Relaxed structures: LaAlO3

In LaAlO3, every Al atom was replaced by Sc, Ti, Fe or Lu. Each began in the structure of LaAlO3, and the atoms and the lattice relaxed within its symmetry.

LaAlO3 (Pm-3m), unstable to distortion according to a learned potential, relaxed in PBEsol+D3(BJ) (GPAW):
{"group": "Pm-3m", "cell": {"a": 3.756}, "sites": [["Al", "1a", 0, 0, 0], ["La", "1b", 0.5, 0.5, 0.5], ["O", "3d", 0, 0, 0.5]]}

LaAlO3 (Pm-3m), unstable to distortion according to a learned potential, relaxed in revTPSS (VASP):
{"group": "Pm-3m", "cell": {"a": 3.789}, "sites": [["Al", "1a", 0, 0, 0], ["La", "1b", 0.5, 0.5, 0.5], ["O", "3d", 0, 0, 0.5]]}

LaScO3 (Pm-3m), unstable to distortion according to a learned potential, relaxed in r2SCAN (VASP):
{"group": "Pm-3m", "cell": {"a": 4.056}, "sites": [["La", "1b", 0.5, 0.5, 0.5], ["O", "3d", 0, 0, 0.5], ["Sc", "1a", 0, 0, 0]]}

LaScO3 (Pm-3m), unstable to distortion according to a learned potential, relaxed in revTPSS (VASP):
{"group": "Pm-3m", "cell": {"a": 4.064}, "sites": [["La", "1b", 0.5, 0.5, 0.5], ["O", "3d", 0, 0, 0.5], ["Sc", "1a", 0, 0, 0]]}

LaTiO3 (Pm-3m), unstable to distortion according to a learned potential, relaxed in revTPSS (VASP):
{"group": "Pm-3m", "cell": {"a": 3.939}, "sites": [["La", "1b", 0.5, 0.5, 0.5], ["O", "3d", 0, 0, 0.5], ["Ti", "1a", 0, 0, 0]]}

LaFeO3 (Pm-3m), spin-polarized, unstable to distortion according to a learned potential, relaxed in r2SCAN (VASP):
{"group": "Pm-3m", "cell": {"a": 3.885}, "sites": [["Fe", "1a", 0, 0, 0], ["La", "1b", 0.5, 0.5, 0.5], ["O", "3d", 0, 0, 0.5]]}

LaFeO3 (Pm-3m), spin-polarized, unstable to distortion according to a learned potential, relaxed in revTPSS (VASP) (doubtful):
{"group": "Pm-3m", "cell": {"a": 3.84}, "sites": [["Fe", "1a", 0, 0, 0], ["La", "1b", 0.5, 0.5, 0.5], ["O", "3d", 0, 0, 0.5]]}

LaLuO3 (Pm-3m), unstable to distortion according to a learned potential, relaxed in r2SCAN (VASP):
{"group": "Pm-3m", "cell": {"a": 4.226}, "sites": [["La", "1b", 0.5, 0.5, 0.5], ["Lu", "1a", 0, 0, 0], ["O", "3d", 0, 0, 0.5]]}

LaLuO3 (Pm-3m), unstable to distortion according to a learned potential, relaxed in PBEsol (VASP):
{"group": "Pm-3m", "cell": {"a": 4.199}, "sites": [["La", "1b", 0.5, 0.5, 0.5], ["Lu", "1a", 0, 0, 0], ["O", "3d", 0, 0, 0.5]]}

LaLuO3 (Pm-3m), unstable to distortion according to a learned potential, relaxed in PBEsol+D3(BJ) (GPAW):
{"group": "Pm-3m", "cell": {"a": 4.173}, "sites": [["La", "1b", 0.5, 0.5, 0.5], ["Lu", "1a", 0, 0, 0], ["O", "3d", 0, 0, 0.5]]}

LaLuO3 (Pm-3m), unstable to distortion according to a learned potential, relaxed in revTPSS (VASP):
{"group": "Pm-3m", "cell": {"a": 4.162}, "sites": [["La", "1b", 0.5, 0.5, 0.5], ["Lu", "1a", 0, 0, 0], ["O", "3d", 0, 0, 0.5]]}

LaFeO3 (Pm-3m), held on the lattice of LaAlO3, spin-polarized, relaxed in r2SCAN (VASP):
{"group": "Pm-3m", "cell": {"a": 3.784}, "sites": [["Fe", "1a", 0, 0, 0], ["La", "1b", 0.5, 0.5, 0.5], ["O", "3d", 0, 0, 0.5]]}

LaFeO3 (Pm-3m), held on the lattice of LaAlO3, spin-polarized, relaxed in revTPSS (VASP) (doubtful):
{"group": "Pm-3m", "cell": {"a": 3.789}, "sites": [["Fe", "1a", 0, 0, 0], ["La", "1b", 0.5, 0.5, 0.5], ["O", "3d", 0, 0, 0.5]]}
